Relaxed structures: CaMg5Sc4

One point defect at a time was put into CaMg5Sc4: Sc-on-Mg antisite (site 1 of 3); Mg vacancy (site 2 of 3); Sc vacancy (next to 8 Mg and 6 Sc). The perfect cell has 40 atoms. Its lattice was held, and the atoms relaxed.

A neutral Sc-on-Mg antisite (site 1 of 3) in CaMg5Sc4 (P4/mmm), 40-atom cell, relaxed in r2SCAN:
{"group": "I4/mmm", "cell": {"a": 7.306, "c": 37.045}, "sites": [["Ca", "8f", 0.25, 0.25, 0.25], ["Mg", "2a", 0, 0, 0], ["Mg", "4c", 0, 0.5, 0], ["Mg", "4e", 0, 0, 0.0957], ["Mg", "4e", 0, 0, 0.1902], ["Mg", "4e", 0, 0, 0.3098], ["Mg", "4e", 0, 0, 0.4055], ["Mg", "8g", 0, 0.5, 0.0957], ["Mg", "8g", 0, 0.5, 0.1903], ["Sc", "2b", 0, 0, 0.5], ["Sc", "16m", 0.2496, 0.2496, 0.0481], ["Sc", "16m", 0.2499, 0.2499, 0.1424]]}

A neutral Sc-on-Mg antisite (site 1 of 3) in CaMg5Sc4 (P4/mmm), 40-atom cell, relaxed in PBEsol:
{"group": "I4/mmm", "cell": {"a": 7.23, "c": 36.702}, "sites": [["Ca", "8f", 0.25, 0.25, 0.25], ["Mg", "2a", 0, 0, 0], ["Mg", "4c", 0, 0.5, 0], ["Mg", "4e", 0, 0, 0.0952], ["Mg", "4e", 0, 0, 0.1902], ["Mg", "4e", 0, 0, 0.3099], ["Mg", "4e", 0, 0, 0.4055], ["Mg", "8g", 0, 0.5, 0.0954], ["Mg", "8g", 0, 0.5, 0.1902], ["Sc", "2b", 0, 0, 0.5], ["Sc", "16m", 0.2493, 0.2493, 0.4521], ["Sc", "16m", 0.2497, 0.2497, 0.1419]]}

A neutral Sc-on-Mg antisite (site 1 of 3) in CaMg5Sc4 (P4/mmm), 40-atom cell, relaxed in r2SCAN+D3(BJ)-ATM:
{"group": "I4/mmm", "cell": {"a": 7.263, "c": 36.82}, "sites": [["Ca", "8f", 0.25, 0.25, 0.25], ["Mg", "2a", 0, 0, 0], ["Mg", "4c", 0, 0.5, 0], ["Mg", "4e", 0, 0, 0.0958], ["Mg", "4e", 0, 0, 0.1904], ["Mg", "4e", 0, 0, 0.3096], ["Mg", "4e", 0, 0, 0.4054], ["Mg", "8g", 0, 0.5, 0.0957], ["Mg", "8g", 0, 0.5, 0.1905], ["Sc", "2b", 0, 0, 0.5], ["Sc", "16m", 0.2494, 0.2494, 0.0481], ["Sc", "16m", 0.2499, 0.2499, 0.1425]]}

A neutral Mg vacancy (site 2 of 3) in CaMg5Sc4 (P4/mmm), 40-atom cell, relaxed in r2SCAN:
{"group": "I4mm", "cell": {"a": 7.306, "c": 37.045}, "sites": [["Ca", "8c", 0.2485, 0.2485, 0.2511], ["Mg", "2a", 0, 0, 0.0002], ["Mg", "2a", 0, 0, 0.0956], ["Mg", "2a", 0, 0, 0.1893], ["Mg", "2a", 0, 0, 0.4072], ["Mg", "2a", 0, 0, 0.4989], ["Mg", "2a", 0, 0, 0.5954], ["Mg", "2a", 0, 0, 0.6912], ["Mg", "2a", 0, 0, 0.8105], ["Mg", "2a", 0, 0, 0.9024], ["Mg", "4b", 0, 0.5, 0.0953], ["Mg", "4b", 0, 0.5, 0.1908], ["Mg", "4b", 0, 0.5, 0.3098], ["Mg", "4b", 0, 0.5, 0.404], ["Mg", "4b", 0, 0.5, 0.4997], ["Sc", "8c", 0.2438, 0.2438, 0.357], ["Sc", "8c", 0.2465, 0.2465, 0.9518], ["Sc", "8c", 0.2495, 0.2495, 0.6426], ["Sc", "8c", 0.2497, 0.2497, 0.5475]]}

A neutral Mg vacancy (site 2 of 3) in CaMg5Sc4 (P4/mmm), 40-atom cell, relaxed in PBEsol:
{"group": "I4mm", "cell": {"a": 7.23, "c": 36.702}, "sites": [["Ca", "8c", 0.2483, 0.2483, 0.2512], ["Mg", "2a", 0, 0, 0.0003], ["Mg", "2a", 0, 0, 0.0954], ["Mg", "2a", 0, 0, 0.1893], ["Mg", "2a", 0, 0, 0.4074], ["Mg", "2a", 0, 0, 0.4988], ["Mg", "2a", 0, 0, 0.5951], ["Mg", "2a", 0, 0, 0.6914], ["Mg", "2a", 0, 0, 0.8105], ["Mg", "2a", 0, 0, 0.9024], ["Mg", "4b", 0, 0.5, 0.0951], ["Mg", "4b", 0, 0.5, 0.1909], ["Mg", "4b", 0, 0.5, 0.3097], ["Mg", "4b", 0, 0.5, 0.4042], ["Mg", "4b", 0, 0.5, 0.4997], ["Sc", "8c", 0.2434, 0.2434, 0.3573], ["Sc", "8c", 0.2459, 0.2459, 0.9518], ["Sc", "8c", 0.2492, 0.2492, 0.6423], ["Sc", "8c", 0.2498, 0.2498, 0.5475]]}

A neutral Mg vacancy (site 2 of 3) in CaMg5Sc4 (P4/mmm), 40-atom cell, relaxed in r2SCAN+D3(BJ)-ATM:
{"group": "I4mm", "cell": {"a": 7.263, "c": 36.82}, "sites": [["Ca", "8c", 0.248, 0.248, 0.2512], ["Mg", "2a", 0, 0, 0.0002], ["Mg", "2a", 0, 0, 0.0957], ["Mg", "2a", 0, 0, 0.1894], ["Mg", "2a", 0, 0, 0.4072], ["Mg", "2a", 0, 0, 0.4988], ["Mg", "2a", 0, 0, 0.5954], ["Mg", "2a", 0, 0, 0.6916], ["Mg", "2a", 0, 0, 0.8104], ["Mg", "2a", 0, 0, 0.9021], ["Mg", "4b", 0, 0.5, 0.0954], ["Mg", "4b", 0, 0.5, 0.191], ["Mg", "4b", 0, 0.5, 0.3096], ["Mg", "4b", 0, 0.5, 0.4039], ["Mg", "4b", 0, 0.5, 0.4997], ["Sc", "8c", 0.243, 0.243, 0.3567], ["Sc", "8c", 0.2464, 0.2464, 0.9517], ["Sc", "8c", 0.2493, 0.2493, 0.6427], ["Sc", "8c", 0.2498, 0.2498, 0.5475]]}

A neutral Sc vacancy (next to 8 Mg and 6 Sc) in CaMg5Sc4 (P4/mmm), 40-atom cell, relaxed in r2SCAN:
{"group": "I4mm", "cell": {"a": 7.306, "c": 37.045}, "sites": [["Ca", "2a", 0, 0, 0.0024], ["Ca", "2a", 0, 0, 0.4971], ["Ca", "4b", 0, 0.5, 0.0002], ["Mg", "8c", 0.2315, 0.2315, 0.157], ["Mg", "8c", 0.2363, 0.2363, 0.2484], ["Mg", "8c", 0.2384, 0.2384, 0.5604], ["Mg", "8c", 0.2456, 0.2456, 0.9397], ["Mg", "8c", 0.2475, 0.2475, 0.8446], ["Sc", "2a", 0, 0, 0.1026], ["Sc", "2a", 0, 0, 0.3007], ["Sc", "2a", 0, 0, 0.3922], ["Sc", "2a", 0, 0, 0.6135], ["Sc", "2a", 0, 0, 0.7027], ["Sc", "2a", 0, 0, 0.7947], ["Sc", "2a", 0, 0, 0.8905], ["Sc", "4b", 0, 0.5, 0.1096], ["Sc", "4b", 0, 0.5, 0.2025], ["Sc", "4b", 0, 0.5, 0.2964], ["Sc", "4b", 0, 0.5, 0.3915]]}

A neutral Sc vacancy (next to 8 Mg and 6 Sc) in CaMg5Sc4 (P4/mmm), 40-atom cell, relaxed in PBEsol:
{"group": "I4mm", "cell": {"a": 7.23, "c": 36.702}, "sites": [["Ca", "2a", 0, 0, 0.0029], ["Ca", "2a", 0, 0, 0.4967], ["Ca", "4b", 0, 0.5, 0.0002], ["Mg", "8c", 0.231, 0.231, 0.1574], ["Mg", "8c", 0.2357, 0.2357, 0.2483], ["Mg", "8c", 0.2378, 0.2378, 0.5605], ["Mg", "8c", 0.2452, 0.2452, 0.9397], ["Mg", "8c", 0.2474, 0.2474, 0.8443], ["Sc", "2a", 0, 0, 0.1027], ["Sc", "2a", 0, 0, 0.3008], ["Sc", "2a", 0, 0, 0.3918], ["Sc", "2a", 0, 0, 0.6143], ["Sc", "2a", 0, 0, 0.7028], ["Sc", "2a", 0, 0, 0.7945], ["Sc", "2a", 0, 0, 0.8899], ["Sc", "4b", 0, 0.5, 0.1099], ["Sc", "4b", 0, 0.5, 0.2026], ["Sc", "4b", 0, 0.5, 0.2965], ["Sc", "4b", 0, 0.5, 0.3911]]}

A neutral Sc vacancy (next to 8 Mg and 6 Sc) in CaMg5Sc4 (P4/mmm), 40-atom cell, relaxed in r2SCAN+D3(BJ)-ATM:
{"group": "I4mm", "cell": {"a": 7.263, "c": 36.82}, "sites": [["Ca", "2a", 0, 0, 0.0025], ["Ca", "2a", 0, 0, 0.497], ["Ca", "4b", 0, 0.5, 0.0002], ["Mg", "8c", 0.2308, 0.2308, 0.1571], ["Mg", "8c", 0.2356, 0.2356, 0.2484], ["Mg", "8c", 0.2382, 0.2382, 0.5603], ["Mg", "8c", 0.2456, 0.2456, 0.9399], ["Mg", "8c", 0.2474, 0.2474, 0.8446], ["Sc", "2a", 0, 0, 0.1024], ["Sc", "2a", 0, 0, 0.3007], ["Sc", "2a", 0, 0, 0.3923], ["Sc", "2a", 0, 0, 0.6136], ["Sc", "2a", 0, 0, 0.7027], ["Sc", "2a", 0, 0, 0.7945], ["Sc", "2a", 0, 0, 0.8906], ["Sc", "4b", 0, 0.5, 0.1095], ["Sc", "4b", 0, 0.5, 0.2025], ["Sc", "4b", 0, 0.5, 0.2964], ["Sc", "4b", 0, 0.5, 0.3916]]}
